Relaxed structures: SnGeSSe3

In a sheet of SnGeSSe3, every Ge atom was replaced by Si, Ti, Zr or Hf. Each began in the structure of SnGeSSe3, and the atoms and the in-plane lattice relaxed within its symmetry.

A sheet of SnSiSSe3, relaxed in r2SCAN (VASP):
6
Lattice="3.6061 0 0 0 6.318 0 0 0 16.0751" pbc="T T F"
Se 1.803 5.099 6.494
S 0 2.238 6.727
Sn 0 0.009 8.029
Si 1.803 3.142 8.051
Se 0 4.103 9.518
Se 1.803 1.204 9.575

A sheet of SnSiSSe3, relaxed in PBEsol (VASP):
6
Lattice="3.5519 0 0 0 6.2999 0 0 0 16.0751" pbc="T T F"
Se 1.776 5.055 6.479
S 0 2.238 6.717
Sn 0 0.008 8.036
Si 1.776 3.132 8.041
Se 0 4.08 9.526
Se 1.776 1.237 9.595

A sheet of SnTiSSe3, relaxed in r2SCAN (VASP):
6
Lattice="3.6477 0 0 0 6.5094 0 0 0 16.1996" pbc="T T F"
Se 1.824 5.407 6.557
S 0 2.259 6.742
Ti 1.824 3.23 7.973
Sn 0 6.462 8.211
Se 0 4.205 9.617
Se 1.824 1.22 9.674

A sheet of SnZrSSe3, relaxed in r2SCAN (VASP):
6
Lattice="3.7673 0 0 0 6.703 0 0 0 16.2694" pbc="T T F"
Se 1.884 5.719 6.609
S 0 2.303 6.679
Zr 1.884 3.334 7.947
Sn 0 6.591 8.326
Se 1.884 1.169 9.716
Se 0 4.345 9.711

A sheet of SnZrSSe3, relaxed in PBEsol (VASP):
6
Lattice="3.7044 0 0 0 6.6322 0 0 0 16.2694" pbc="T T F"
Se 1.852 5.653 6.607
S 0 2.228 6.66
Zr 1.852 3.299 7.907
Sn 0 6.535 8.353
Se 1.852 1.233 9.746
Se 0 4.265 9.714

A sheet of SnHfSSe3, relaxed in r2SCAN (VASP):
6
Lattice="3.7476 0 0 0 6.6294 0 0 0 16.2634" pbc="T T F"
Se 1.874 5.596 6.579
S 0 2.27 6.718
Hf 1.874 3.296 8.016
Sn 0 6.571 8.245
Se 1.874 1.148 9.715
Se 0 4.322 9.696

A sheet of SnHfSSe3, relaxed in PBEsol (VASP):
6
Lattice="3.686 0 0 0 6.5897 0 0 0 16.2634" pbc="T T F"
Se 1.843 5.564 6.582
S 0 2.234 6.683
Hf 1.843 3.273 7.964
Sn 0 6.52 8.291
Se 1.843 1.212 9.74
Se 0 4.261 9.708

A sheet of SnSiSSe3, held on the lattice of SnGeSSe3, relaxed in r2SCAN (VASP):
6
Lattice="3.6799 0 0 0 6.3789 0 0 0 16.1966" pbc="T T F"
Se 1.84 5.145 6.572
S 0 2.258 6.793
Sn 0 0.011 8.086
Si 1.84 3.173 8.109
Se 1.84 1.218 9.612
Se 0 4.142 9.566

A sheet of SnSiSSe3, held on the lattice of SnGeSSe3, relaxed in PBEsol (VASP):
6
Lattice="3.6489 0 0 0 6.325 0 0 0 16.1966" pbc="T T F"
Se 1.824 5.078 6.558
S 0 2.249 6.783
Sn 0 0.01 8.091
Si 1.824 3.146 8.102
Se 1.824 1.234 9.628
Se 0 4.093 9.576
